Relaxed structures: Zr3Ni4Sb2As2

One point defect at a time was put into Zr3Ni4Sb2As2: As-on-Ni antisite; Ni-on-Zr antisite (10-fold site); Sb vacancy. The perfect cell has 33 atoms. Its lattice was held, and the atoms relaxed.

A neutral As-on-Ni antisite in Zr3Ni4Sb2As2 (Fmm2), 33-atom cell, relaxed in r2SCAN:
33
Lattice="-2.9977 -2.9977 -5.7433 2.9977 2.9977 -5.7433 5.9955 -11.9909 0" pbc="T T T"
As 3.012 -5.984 -11.448
Ni 4.509 -10.504 -10.018
Ni 1.451 -1.451 -10.046
Sb 2.985 -2.985 -8.756
Sb 2.997 -8.993 -8.699
Zr 6.045 -8.855 -8.649
Zr 2.978 -5.981 -8.588
Sb 5.955 -11.951 -8.524
Zr -0.038 -2.966 -8.536
Ni 4.434 -7.51 -7.09
Ni 1.522 -4.436 -7.107
Ni 4.445 -13.372 -7.016
Ni 7.376 -10.44 -7.016
As 5.219 -11.215 -5.793
As 2.646 -12.049 -5.725
Zr 8.986 -8.986 -5.742
As 6.054 -8.642 -5.725
As 2.986 -6.01 -5.705
As -0.005 -2.991 -5.677
Zr 2.997 -2.997 -5.693
As 2.991 0.005 -5.677
Zr 3.169 -9.165 -5.604
Ni 1.545 -7.54 -4.319
Ni 4.455 -4.455 -4.298
Ni 1.544 -1.544 -4.267
Sb 5.971 -11.966 -3.03
Zr 5.857 -9.043 -2.905
Zr 2.984 -5.975 -2.844
Zr -0.031 -2.959 -2.793
Sb 2.938 -8.933 -2.63
Sb 2.986 -2.986 -2.642
Ni 1.438 -4.52 -1.364
Ni 4.512 -7.432 -1.346

A neutral As-on-Ni antisite in Zr3Ni4Sb2As2 (Fmm2), 33-atom cell, relaxed in PBEsol (doubtful: it relaxed to a cell whose proportions differ from the given one's by over 8%):
33
Lattice="-2.9758 -2.9758 -5.7038 2.9758 2.9758 -5.7038 5.9517 -11.9033 0" pbc="T T T"
As 2.99 -5.939 -11.369
Ni 4.474 -10.425 -9.954
Ni 1.443 -1.443 -9.992
Sb 2.964 -2.964 -8.703
Sb 2.976 -8.928 -8.638
Zr 6.003 -8.785 -8.595
Sb 5.913 -11.864 -8.465
Zr 2.955 -5.938 -8.53
Zr -0.037 -2.943 -8.48
Ni 1.509 -4.406 -7.05
Ni 4.416 -13.276 -6.965
Ni 7.325 -10.368 -6.965
Ni 4.394 -7.455 -7.032
As 2.626 -11.96 -5.697
As 5.193 -11.145 -5.725
Zr 8.919 -8.919 -5.705
As 6.008 -8.578 -5.697
As 2.963 -5.966 -5.665
Zr 2.974 -2.974 -5.656
As -0.005 -2.965 -5.641
As 2.965 0.005 -5.641
Zr 3.146 -9.097 -5.545
Ni 1.534 -7.486 -4.297
Ni 4.426 -4.426 -4.279
Ni 1.529 -1.529 -4.25
Sb 5.929 -11.881 -3.01
Zr 5.81 -8.979 -2.892
Zr 2.963 -5.93 -2.826
Zr -0.033 -2.939 -2.776
Sb 2.914 -8.865 -2.59
Sb 2.963 -2.963 -2.622
Ni 4.479 -7.37 -1.329
Ni 1.43 -4.485 -1.346

A neutral Ni-on-Zr antisite (10-fold site) in Zr3Ni4Sb2As2 (Fmm2), 33-atom cell, spin-polarized, relaxed in r2SCAN:
33
Lattice="-2.9977 -2.9977 -5.7433 2.9977 2.9977 -5.7433 5.9955 -11.9909 0" pbc="T T T"
Ni 4.48 -10.581 -10.056
Ni 1.454 -1.45 -10.087
Sb 3.002 -9.041 -8.769
Sb 2.998 -2.998 -8.795
Zr 5.995 -8.993 -8.617
Zr 3.016 -6.003 -8.609
Zr -0.017 -2.978 -8.61
Sb 5.929 -11.981 -8.452
Ni 4.362 -13.451 -7.164
Ni 7.504 -10.478 -7.137
Ni 4.487 -7.509 -7.137
Ni 1.529 -4.45 -7.149
As 2.998 -11.991 -5.753
As 0.021 -9.024 -5.747
Zr 3.028 -8.99 -5.744
As 5.995 -8.993 -5.72
Zr 8.963 -8.996 -5.744
As 3 -5.99 -5.742
As -0.021 -2.967 -5.747
Zr 2.998 -2.998 -5.745
As 2.995 -0.005 -5.742
Ni 4.513 -10.403 -4.313
Ni 1.543 -7.543 -4.343
Ni 4.476 -4.471 -4.342
Ni 1.519 -1.525 -4.342
Sb 5.991 -11.943 -3.026
Ni 5.995 -8.993 -2.917
Zr 3.015 -6.015 -2.867
Zr -0.018 -2.99 -2.866
Sb 3.064 -9.003 -2.709
Sb 2.998 -2.998 -2.71
Ni 4.631 -7.533 -1.421
Ni 1.469 -4.543 -1.406

A neutral Ni-on-Zr antisite (10-fold site) in Zr3Ni4Sb2As2 (Fmm2), 33-atom cell, spin-polarized, relaxed in PBEsol (doubtful: it relaxed to a cell whose proportions differ from the given one's by over 8%):
33
Lattice="-2.9758 -2.9758 -5.7038 2.9758 2.9758 -5.7038 5.9517 -11.9033 0" pbc="T T T"
Ni 4.466 -10.468 -10.028
Ni 1.445 -1.439 -10.021
Sb 2.983 -8.988 -8.71
Sb 2.976 -2.976 -8.736
Zr 5.952 -8.927 -8.56
Zr 3 -5.961 -8.545
Zr -0.015 -2.958 -8.548
Sb 5.863 -11.893 -8.395
Ni 4.345 -13.368 -7.096
Ni 7.433 -10.411 -7.074
Ni 4.471 -7.444 -7.074
Ni 1.518 -4.419 -7.09
As 2.976 -11.903 -5.73
As 0.022 -8.961 -5.703
Zr 3.007 -8.919 -5.709
As 5.952 -8.927 -5.661
Zr 8.896 -8.936 -5.709
As 2.98 -5.943 -5.699
Zr 2.976 -2.976 -5.699
As -0.022 -2.942 -5.703
As 2.971 -0.008 -5.699
Ni 4.461 -10.362 -4.324
Ni 1.531 -7.489 -4.317
Ni 4.452 -4.442 -4.315
Ni 1.5 -1.51 -4.315
Sb 5.945 -11.843 -3.006
Ni 5.952 -8.927 -2.92
Zr 2.991 -5.97 -2.844
Zr -0.024 -2.966 -2.841
Sb 3.065 -8.938 -2.692
Sb 2.976 -2.976 -2.682
Ni 4.582 -7.462 -1.392
Ni 1.458 -4.509 -1.386

A neutral Sb vacancy in Zr3Ni4Sb2As2 (Fmm2), 33-atom cell, relaxed in r2SCAN:
{"group": "Fmm2", "cell": {"a": 8.479, "b": 25.437, "c": 11.487}, "sites": [["As", "8b", 0.25, 0.25, 0.4977], ["As", "16e", 0.241, 0.0811, 0.5021], ["Ni", "8c", 0, 0.0845, 0.3735], ["Ni", "8c", 0, 0.0933, 0.9064], ["Ni", "8c", 0, 0.2476, 0.3752], ["Ni", "8d", 0.2428, 0, 0.117], ["Ni", "16e", 0.2443, 0.1648, 0.6206], ["Sb", "4a", 0, 0, 0.2583], ["Sb", "8c", 0, 0.1642, 0.2336], ["Sb", "8c", 0, 0.1672, 0.7604], ["Zr", "4a", 0, 0, 0.9864], ["Zr", "8b", 0.25, 0.25, 0.2464], ["Zr", "8c", 0, 0.1664, 0.4973], ["Zr", "16e", 0.2385, 0.0811, 0.7538]]}

A neutral Sb vacancy in Zr3Ni4Sb2As2 (Fmm2), 33-atom cell, relaxed in PBEsol (doubtful: it relaxed to a cell whose proportions differ from the given one's by over 8%):
{"group": "Fmm2", "cell": {"a": 8.417, "b": 25.251, "c": 11.408}, "sites": [["As", "8b", 0.25, 0.25, 0.4975], ["As", "16e", 0.2403, 0.0811, 0.5022], ["Ni", "8c", 0, 0.0844, 0.3739], ["Ni", "8c", 0, 0.0938, 0.9081], ["Ni", "8c", 0, 0.2477, 0.3758], ["Ni", "8d", 0.2444, 0, 0.1169], ["Ni", "16e", 0.245, 0.1648, 0.6194], ["Sb", "4a", 0, 0, 0.2583], ["Sb", "8c", 0, 0.1641, 0.2331], ["Sb", "8c", 0, 0.1673, 0.7605], ["Zr", "4a", 0, 0, 0.9865], ["Zr", "8b", 0.25, 0.25, 0.2461], ["Zr", "8c", 0, 0.1665, 0.4971], ["Zr", "16e", 0.2377, 0.0811, 0.7541]]}
